Al6W5Ru (Immm)

This crystal was built from Ta6W5Ru (Immm) by replacing Ta by Al.

How was it computed?
Structure relaxed by r2SCAN in the program VASP. Relaxed separately: PBEsol (VASP) and the machine-learned potential PET-OMat-S.

Computing times, on virtual CPUs of a shared Intel Xeon server
Method | k-points | One run
r2SCAN (VASP) | 7×7×7 | not given
PBEsol (VASP) | 7×7×7 | not given
MGGAC (VASP) | 7×7×7 | not given
PET-OMat-S | n/a | under 1 s on 1 CPU
PBEsol+DMFT (w2dynamics) | 10×10×10 | 18 min on 8 CPUs
One run is the wall time to compute the 12-atom cell from scratch, at fixed geometry with those k-points, plus any analysis of its bands, orbitals and charges, which differs between methods. DMFT's k-points and times are for primitive cells, which can have fewer atoms, and one run covers its bands and all the iterations of its loop.

The cell's proportions changed by 47% as it relaxed. The density of states is a broadened average over interpolated bands, and can be 20% or more from the value at the Fermi level itself.

What does the calculation predict?
Volume per atom (Å³): r2SCAN gives 15.09, PBEsol gives 14.99, PET-OMat-S gives 15.37
Bulk modulus (GPa): PET-OMat-S gives 181
Density of states within 0.4 eV of E_F (states/eV per atom): r2SCAN gives 0.64, PBEsol gives 0.70

It has no band gap in r2SCAN, and the states at the Fermi level are mainly W d. Dynamical mean-field theory (PBEsol+DMFT in w2dynamics; U = 4.7 eV and J = 0.62 eV on Ru d) describes the paramagnet at 600 K. Such results depend on U and J. The paramagnet is a Fermi liquid. It has a mass enhancement of 1.0 and no large unscreened d moment.

What is known of its stability?
At 0 K, PET-OMat-S finds no imaginary vibration in a supercell of 24 atoms.

Where are the atoms?
The crystal is orthorhombic (Immm). Its primitive cell in POSCAR format:
Al6W5Ru
1.0
-4.0629 0 0
0 7.8099 0
2.0314 -3.9049 -5.7067
Ru Al W
1 6 5
Direct
0.5 0.5 0
0 0.2895 0
0 0.7105 0
0.6621 0.8924 0.3242
0.3379 0.1076 0.6758
0.6621 0.4319 0.3242
0.3379 0.5681 0.6758
0.5 0 0
0.8514 0.8514 0.7029
0.1486 0.1486 0.2971
0.1964 0.6964 0.3927
0.8036 0.3036 0.6073